Crystal record: Na6Si2O7 (C2/m)

This crystal was built from Ag6Si2O7 (C2/m) by replacing Ag by Na.

We optimised the atoms and lattice with plane-wave r2SCAN in our DFT code, keeping the symmetry. We then ran G0W0@r2SCAN (VASP) on the result. For comparison we relaxed it with PBEsol (our DFT code).

Computing times, on virtual CPUs of a shared AMD EPYC server
Method | k-points | One run
r2SCAN (our DFT code) | 4×4×3 | 3.1 min on 2 CPUs
r2SCAN (VASP) | 4×4×3 | not given
PBEsol (our DFT code) | 4×4×3 | 2.3 min on 2 CPUs
r2SCAN+rVV10 (our DFT code) | 4×4×3 | 87 s on 12 CPUs
sX-LDA (VASP) | 2×2×2 | not given
HSE06 (our DFT code) | 4×4×3 | 82 s on 12 CPUs
G0W0@r2SCAN (VASP) | 2×2×1 | not given
One run is the wall time to compute the 45-atom cell from scratch, at fixed geometry with those k-points, plus any analysis of its bands, orbitals and charges, which differs between methods.

An atom moved by 0.8 Å as the cell relaxed, so its bonds may not be those that it was built with. The G0W0@r2SCAN gap is rough, as its basis and k-mesh aren't fully converged.

Monoclinic, C2/m (No. 12), with a = 12.494 Å, b = 9.898 Å, c = 10.730 Å, β = 107.5°
O 4i (0.6938, 0, 0.2346), 8j (0.3895, 0.139, 0.0711), 4i (0.3899, 0, 0.2850), 8j (0.1229, 0.137, 0.6288), 8j (0.1112, 0.136, 0.2159), 4i (0.2447, 0, 0.5032), 4i (0.2104, 0, 0.0630), 2a (0, 0, 0)
Si 4i (0.1077, 0, 0.1325), 4i (0.1993, 0, 0.6331), 4i (0.3524, 0, 0.1253)
Na 8j (0.0794, 0.336, 0.1207), 8j (0.2894, 0.155, 0.3538), 4i (0.5737, 0, 0.3630), 8j (0.3309, 0.342, 0.1231), 8j (0.0616, 0.141, 0.3972)

Si has 4 O at 1.61 to 1.70 Å.

At 0 K, PBEsol finds a vibration that is very soft or unstable.

Band gap (eV): r2SCAN gives 3.08, G0W0@r2SCAN gives 5.12, PBEsol gives 2.58
Formation energy (eV/atom): r2SCAN gives −2.300, PBEsol gives −2.149
Volume per atom (Å³): r2SCAN gives 14.06, PBEsol gives 14.20
Harmonic-mean electron mass (m_e): r2SCAN gives 0.589

In r2SCAN the gap is nearly direct; the valence edge is mainly O p; the conduction edge is mainly Na s and O s.